Orthorhombic Sr2Y2Cu2SeSTe4 from first principles

This crystal was derived from SrYCuSeTe2 (Cmcm) by replacing 50% of the Se by S in an ordered pattern.

How was it computed?
VASP relaxed the cell in r2SCAN, with PBE PAW potentials (S, Cu, Se, Sr_sv, Y_sv, Te), a 500 eV cutoff, Gaussian smearing of 0.02 eV. That geometry also served for the hybrid HSE06 (VASP). A copy was also relaxed with PBEsol (VASP).

Computing times, on virtual CPUs of a shared Intel Xeon server
Method | k-points | One run
r2SCAN (VASP) | 6×6×3 | not given
PBEsol (VASP) | 6×6×3 | not given
rSCAN (GPAW) | 6×6×3 | 26 min on 8 CPUs
MVS (VASP) | 6×6×3 | not given
B3LYP (VASP) | 4×4×1 | not given
HSE06 (VASP) | 4×4×1 | not given
One run is the wall time to compute the 12-atom cell from scratch, at fixed geometry with those k-points, plus any analysis of its bands, orbitals and charges, which differs between methods.

Spin-orbit coupling is left out of the properties listed below, though the crystal holds Te. The formation energy's elemental references include the S8 molecule. Optical values are for the mean permittivity over polarisations, from direct transitions, broadened by 0.1 eV or more, and lack excitons, local fields and phonons. They have a k-mesh of their own (8×8×4), which can leave them a few per cent off. For HSE06 they come from the transitions of r2SCAN, all moved by the difference between the direct gaps, which can jump by a few tenths of an eV where that gap changes its k-point or its bands. The onset of absorption is not the band gap. In tests on known crystals, it was typically 23% too low in PBEsol and 8% too low in r2SCAN, but 9% too high with the hybrid HSE06.

Where are the atoms?
The crystal is orthorhombic (Amm2). Its primitive cell in fractional coordinates:
a, b, c = 7.492, 7.492, 10.666 Å; α, β, γ = 90°, 90°, 146.99°
Cu 0.4784 0.5216 0.25
Cu 0.5264 0.4736 0.75
S 0.0652 0.9348 0.25
Se 0.9326 0.0674 0.75
Sr 0.7229 0.2771 0.25
Sr 0.2713 0.7287 0.75
Y 0.0008 0.9992 0.0054
Y 0.0008 0.9992 0.4946
Te 0.6451 0.3549 0.5628
Te 0.3557 0.6443 0.4331
Te 0.3557 0.6443 0.0669
Te 0.6451 0.3549 0.9372

What does the calculation predict?
Property | r2SCAN | HSE06 | PBEsol
Band gap (eV) | 0.92 | 1.36 | 0.41
Formation energy (eV/atom) | −1.567 | n/a | −1.357
Volume per atom (Å³) | 27.17 | n/a | 25.89
Onset of strong absorption (10 per μm), in eV | 2.53 | 2.92 | 2.13

In r2SCAN the gap is indirect; the valence edge is mainly Te p and Cu d. The hybrid B3LYP in the program VASP disagrees on the band gap, giving 1.81 eV.

What is known of its stability?
At 0 K, the machine-learned potential PET-OMat-S+D3(BJ) finds no imaginary vibration in a supercell of 48 atoms.